Relaxed structures: GaInNAs

Hydrostatic pressure was applied to GaInNAs. The atoms and the lattice relaxed at each pressure.

GaInNAs (R3m), unstable to distortion according to a learned potential, relaxed in rVV10:
{"group": "R3m", "cell": {"a": 3.166, "c": 26.662}, "sites": [["As", "3a", 0, 0, 0.5851], ["Ga", "3a", 0, 0, 0.4891], ["In", "3a", 0, 0, 0.0452], ["N", "3a", 0, 0, 0.1306]]}

GaInNAs (R3m), at 1 GPa, relaxed in rVV10:
{"group": "R3m", "cell": {"a": 3.153, "c": 26.356}, "sites": [["As", "3a", 0, 0, 0.5862], ["Ga", "3a", 0, 0, 0.4892], ["In", "3a", 0, 0, 0.0442], ["N", "3a", 0, 0, 0.1304]]}

GaInNAs (R3m), at 2 GPa, relaxed in rVV10:
{"group": "R3m", "cell": {"a": 3.14, "c": 26.113}, "sites": [["As", "3a", 0, 0, 0.4131], ["Ga", "3a", 0, 0, 0.5106], ["In", "3a", 0, 0, 0.9565], ["N", "3a", 0, 0, 0.8698]]}

GaInNAs (R3m), at 3 GPa, relaxed in rVV10:
{"group": "R3m", "cell": {"a": 3.129, "c": 25.907}, "sites": [["As", "3a", 0, 0, 0.4124], ["Ga", "3a", 0, 0, 0.5105], ["In", "3a", 0, 0, 0.9572], ["N", "3a", 0, 0, 0.8699]]}

GaInNAs (R3m), at 4 GPa, relaxed in rVV10:
{"group": "R3m", "cell": {"a": 3.118, "c": 25.722}, "sites": [["As", "3a", 0, 0, 0.4119], ["Ga", "3a", 0, 0, 0.5103], ["In", "3a", 0, 0, 0.9577], ["N", "3a", 0, 0, 0.8701]]}
